Crystal record: HgMnTe2 (Cm)

HgMnTe2 was modelled from CdMnTe2 (R3m) by replacing Cd by Hg.

How was it computed?
PBEsol: plane-wave DFT (GPAW), gave the structure
HSE06: hybrid DFT (VASP), at the PBEsol geometry
PBE+U: plane-wave DFT (VASP; U = 4 eV on Mn d, U = 5 eV on Zn d), relaxed for itself

Computing times, on virtual CPUs of a shared server
Method | k-points | One run
PBEsol (GPAW) | 5×3×3 | 2.6 min on 4 CPUs
PBE+U (VASP) | 5×3×3 | not given
r2SCAN (VASP) | 5×3×3 | not given
HSE06 (VASP) | 3×2×2 | not given
One run is the wall time to compute the 8-atom cell from scratch, at fixed geometry with those k-points, plus any analysis of its bands, orbitals and charges, which differs between methods.

Spin-orbit coupling is left out of the properties listed below, though the crystal holds Hg and Te. The formation energy's elemental references include antiferromagnetic fcc Mn. In PBEsol, the valence edge lies off the points of symmetry and was only roughly located, which at times puts the hole mass 10% or more off. Bulk HgMnTe2 was computed with one antiparallel order, which can lower its symmetry. At its relaxed geometry under PBEsol, the parallel order ends about 120 meV per magnetic atom higher, and no other order was tried.

Where are the atoms?
Monoclinic, Cm (No. 8), with a = 7.691 Å, b = 4.530 Å, c = 7.694 Å, β = 109.2°
Mn 2a (0.499, 0, 0.493)
Hg 2a (0.002, 0, 0.006)
Te 2a (0.132, 0, 0.393), 2a (0.617, 0, 0.859)

Mn has 4 Te at 2.66 to 2.70 Å; Hg has 4 Te at 2.80 to 2.81 Å.

What is known of its stability?
At 0 K, the machine-learned potential PET-OMat-S+D3(BJ) finds no imaginary vibration in a supercell of 64 atoms.

What does the calculation predict?
Property | Method and value
Band gap (eV) | PBEsol gives 0.36, HSE06 gives 1.19, PBE+U gives 0.22
Formation energy (eV/atom) | PBEsol gives −0.032
Volume per atom (Å³) | PBEsol gives 31.63, PBE+U gives 35.22
Harmonic-mean electron mass (m_e) | PBEsol gives 0.084
Harmonic-mean hole mass (m_e) | PBEsol gives 0.42

In PBEsol the gap is nearly direct; the valence edge is mainly Te p and Mn d; the conduction edge is mainly Hg s and Te s. In Quantum ESPRESSO, PBEsol gives a band gap of 0.27 eV.